Relaxed structures: SrPbTi2O6

Hydrostatic pressure was applied to SrPbTi2O6. The atoms and the lattice relaxed at each pressure.

SrPbTi2O6 (I-42m), at 8 GPa, relaxed in PBEsol (GPAW):
{"group": "I-42m", "cell": {"a": 5.441, "c": 7.762}, "sites": [["O", "4c", 0, 0.5, 0], ["O", "8i", 0.2232, 0.2232, 0.7508], ["Pb", "2b", 0, 0, 0.5], ["Sr", "2a", 0, 0, 0], ["Ti", "4d", 0, 0.5, 0.25]]}

SrPbTi2O6 (I-42m), at 12 GPa, relaxed in PBEsol (GPAW):
{"group": "I-42m", "cell": {"a": 5.406, "c": 7.725}, "sites": [["O", "4c", 0, 0.5, 0], ["O", "8i", 0.2212, 0.2212, 0.751], ["Pb", "2b", 0, 0, 0.5], ["Sr", "2a", 0, 0, 0], ["Ti", "4d", 0, 0.5, 0.25]]}

SrPbTi2O6 (I-42m), at 16 GPa, relaxed in PBEsol (GPAW):
{"group": "I-42m", "cell": {"a": 5.374, "c": 7.691}, "sites": [["O", "4c", 0, 0.5, 0], ["O", "8i", 0.2195, 0.2195, 0.7512], ["Pb", "2b", 0, 0, 0.5], ["Sr", "2a", 0, 0, 0], ["Ti", "4d", 0, 0.5, 0.25]]}
